Relaxed structures: Hf2Zr3N5

The amount of O in Hf2Zr3N5 was varied, by putting it in place of one N atom (site 3 of 3) in cells of 30 and 10 atoms. In each cell the atoms and the lattice relaxed.

O substituting for N (site 3 of 3) in Hf2Zr3N5 (R-3m), 6.67% O, relaxed in PBEsol (Quantum ESPRESSO):
30
Lattice="0.0019 5.5422 0.0008 4.8007 -2.7695 0.0008 -1.6041 -0.9261 -13.1269" pbc="T T T"
N 1.597 -0.918 -13.124
N 0.004 1.842 -13.124
N 3.191 1.842 -13.124
Zr -0.004 -0.002 -11.817
Zr 3.198 0.001 -11.818
Zr 1.6 2.769 -11.818
N 3.197 -1.855 -10.45
N -0.008 3.696 -10.45
N 1.606 0.927 -10.447
Hf 1.597 -0.925 -9.192
Hf -0.002 1.846 -9.192
Hf 3.201 1.848 -9.158
N -0.01 -0.006 -7.928
N 3.201 0.005 -7.922
N 1.605 2.77 -7.922
Zr 3.203 -1.784 -6.586
Zr 1.538 0.888 -6.59
Zr 0.056 3.666 -6.586
N 1.6 -0.924 -5.197
N 0 1.848 -5.197
O 3.2 1.847 -5.175
Hf 3.198 -0.07 -3.918
Hf 0.064 0.037 -3.917
Hf 1.538 2.804 -3.918
N 3.2 -1.858 -2.691
N 1.611 0.93 -2.687
N -0.009 3.7 -2.691
Zr 1.6 -0.923 -1.299
Zr 0.001 1.848 -1.299
Zr 3.2 1.847 -1.333

O substituting for N (site 3 of 3) in Hf2Zr3N5 (R-3m), 20% O, relaxed in PBEsol (Quantum ESPRESSO):
10
Lattice="1.5995 2.7704 0 -1.5995 2.7704 0 0 -1.8469 13.1286" pbc="T T T"
N 0 0 0.004
Zr 0 3.694 1.305
N 0 1.847 2.671
Hf 0 0 3.952
N 0 3.694 5.195
Zr 0 1.847 6.503
O 0 0 7.959
Hf 0 3.694 9.259
N 0 1.847 10.428
Zr 0 0 11.804
